Relaxed structures: In2Al2PAs3

In In2Al2PAs3, every P atom was replaced by N or Sb. Each began in the structure of In2Al2PAs3, and the atoms and the lattice relaxed within its symmetry.

In2Al2NAs3 (R3m), unstable to distortion according to a learned potential, relaxed in PBEsol (VASP):
{"group": "R3m", "cell": {"a": 3.941, "c": 39.275}, "sites": [["Al", "3a", 0, 0, 0.2006], ["Al", "3a", 0, 0, 0.9257], ["As", "3a", 0, 0, 0.5109], ["As", "3a", 0, 0, 0.7489], ["As", "3a", 0, 0, 0.9878], ["In", "3a", 0, 0, 0.4448], ["In", "3a", 0, 0, 0.683], ["N", "3a", 0, 0, 0.2483]]}

In2Al2SbAs3 (R3m), relaxed in PBEsol (VASP):
{"group": "R3m", "cell": {"a": 4.247, "c": 41.667}, "sites": [["Al", "3a", 0, 0, 0.0607], ["Al", "3a", 0, 0, 0.8143], ["As", "3a", 0, 0, 0.0019], ["As", "3a", 0, 0, 0.2502], ["As", "3a", 0, 0, 0.4979], ["In", "3a", 0, 0, 0.3133], ["In", "3a", 0, 0, 0.5615], ["Sb", "3a", 0, 0, 0.7503]]}
